Crystal record: Al5PAs4 (Cm)

The starting structure is that of AlAs (F-43m), with 1/5 of the As replaced by P in one ordered arrangement.

The geometry is from PBEsol (VASP, 370 eV cutoff) under symmetry constraints. Single-point runs followed with the hybrid HSE06@PBE (GPAW) and PBE (GPAW). Values from the machine-learned potential PET-MAD-S 1.6 follow a separate relaxation.

Computing times, on virtual CPUs of a shared server
Method | k-points | One run
PBEsol (VASP) | 7×7×7 | not given
PBE (GPAW) | 7×7×7 | 7.5 min on 2 CPUs
HSE06@PBE (GPAW) | 4×4×4 | 9.5 min on 4 CPUs
PET-MAD-S 1.6 | n/a | under 1 s on 1 CPU
One run is the wall time to compute the 10-atom cell from scratch, at fixed geometry with those k-points, plus any analysis of its bands, orbitals and charges, which differs between methods.

The formation energy's elemental references include orthorhombic P.

data_Al5PAs4
_symmetry_space_group_name_H-M 'Cm'
_symmetry_Int_Tables_number 8
_cell_length_a 13.22
_cell_length_b 3.988
_cell_length_c 9.764
_cell_angle_alpha 90
_cell_angle_beta 119.51
_cell_angle_gamma 90
loop_
_atom_site_label
_atom_site_fract_x
_atom_site_fract_y
_atom_site_fract_z
Al1 0.0012 0 0.999
Al2 0.5945 0 0.399
Al3 0.2011 0 0.8015
Al4 0.8046 0 0.2082
Al5 0.3987 0 0.5923
P1 0.3993 0 0.3493
As1 0.6017 0 0.152
As2 0.1985 0 0.5485
As3 0.8017 0 0.9545
As4 0.9987 0 0.7458

Band gap (eV): PBEsol gives 1.32, HSE06@PBE gives 2.10, PBE gives 1.43
Formation energy (eV/atom): PBEsol gives −0.460, PET-MAD-S 1.6 gives −0.636
Volume per atom (Å³): PBEsol gives 22.40, PET-MAD-S 1.6 gives 22.43
Bulk modulus (GPa): PET-MAD-S 1.6 gives 70
Harmonic-mean hole mass (m_e): PBEsol gives 0.26, PBE gives 0.26
Highest TO phonon at Γ (cm⁻¹): PBEsol gives 413, PET-MAD-S 1.6 gives 415

In PBEsol the gap is indirect; the valence edge is mainly As p; the conduction edge is mainly Al p and As s.

At 0 K, PBEsol finds no imaginary vibration at the zone centre.